Relaxed structures: LaWN3

In LaWN3, every N atom was replaced by P or As. Each began in the structure of LaWN3, and the atoms and the lattice relaxed within its symmetry.

LaWN3 (R3c), relaxed in PBEsol (VASP):
{"group": "R3c", "cell": {"a": 5.651, "c": 13.724}, "sites": [["La", "6a", 0, 0, 0.0371], ["N", "18b", 0.0028, 0.449, 0.5529], ["W", "6a", 0, 0, 0.2859]]}
